Relaxed structures: Au2Cu3

The crystal structure of Au2Cu3 was changed from R-3m to C2/m or Fdd2. The composition was held, and the atoms and the lattice relaxed within each structure's symmetry.

Au2Cu3 (R-3m), relaxed in SOGGA (VASP):
{"group": "R-3m", "cell": {"a": 2.755, "c": 31.498}, "sites": [["Au", "6c", 0, 0, 0.4014], ["Cu", "3a", 0, 0, 0], ["Cu", "6c", 0, 0, 0.1967]]}

Au2Cu3 (C2/m), relaxed in r2SCAN (VASP):
{"group": "C2/m", "cell": {"a": 8.515, "b": 3.812, "c": 6.033, "beta": 134.08}, "sites": [["Au", "4i", 0.0876, 0.5, 0.7979], ["Cu", "2a", 0, 0, 0], ["Cu", "4i", 0.1979, 0, 0.5944]]}

Au2Cu3 (C2/m), relaxed in PBEsol (VASP):
{"group": "C2/m", "cell": {"a": 8.432, "b": 3.792, "c": 5.973, "beta": 133.92}, "sites": [["Au", "4i", 0.0892, 0.5, 0.7985], ["Cu", "2a", 0, 0, 0], ["Cu", "4i", 0.1978, 0, 0.594]]}

Au2Cu3 (C2/m), relaxed in SOGGA (VASP):
{"group": "C2/m", "cell": {"a": 8.385, "b": 3.779, "c": 5.938, "beta": 133.83}, "sites": [["Au", "4i", 0.0899, 0.5, 0.7988], ["Cu", "2a", 0, 0, 0], ["Cu", "4i", 0.1977, 0, 0.5938]]}

Au2Cu3 (Fdd2), relaxed in PBEsol (VASP):
{"group": "Fdd2", "cell": {"a": 8.928, "b": 12.803, "c": 4.827}, "sites": [["Au", "16b", 0.0324, 0.198, 0.9546], ["Cu", "8a", 0, 0, 0.0363], ["Cu", "16b", 0.0401, 0.0992, 0.4779]]}

Au2Cu3 (Fdd2), relaxed in SOGGA (VASP):
{"group": "Fdd2", "cell": {"a": 8.89, "b": 12.752, "c": 4.803}, "sites": [["Au", "16b", 0.0318, 0.198, 0.955], ["Cu", "8a", 0, 0, 0.0348], ["Cu", "16b", 0.0395, 0.0992, 0.4782]]}
